Relaxed structures: PdSe2

One point defect at a time was put into PdSe2: Se vacancy; Pd vacancy. The perfect cell has 24 atoms. Its lattice was held, and the atoms relaxed.

A neutral Pd vacancy in PdSe2 (Pbca), 24-atom cell, relaxed in rVV10:
23
Lattice="0 6.3356 6.3348 0 -6.3356 6.3348 6.3365 0 6.3348" pbc="T T T"
Pd 0 0 0
Se 0.717 0.724 2.419
Pd 0 -3.168 3.167
Pd 0 3.168 3.167
Se 0.702 -3.869 5.633
Se 2.444 -0.748 5.617
Se 0.727 2.441 5.608
Pd 3.168 -3.168 6.335
Pd 0 0 6.335
Pd 3.168 3.168 6.335
Se 3.841 0.658 7.029
Se 2.51 -2.473 8.83
Se 0.695 0.672 8.845
Se 2.421 3.885 8.778
Pd 3.168 0 9.502
Se 3.916 -3.885 10.227
Se 5.641 -0.672 10.16
Se 3.827 2.473 10.174
Se 2.496 -0.658 11.975
Se 5.609 -2.441 13.396
Se 3.893 0.748 13.387
Se 5.635 3.869 13.371
Se 5.619 -0.724 16.585
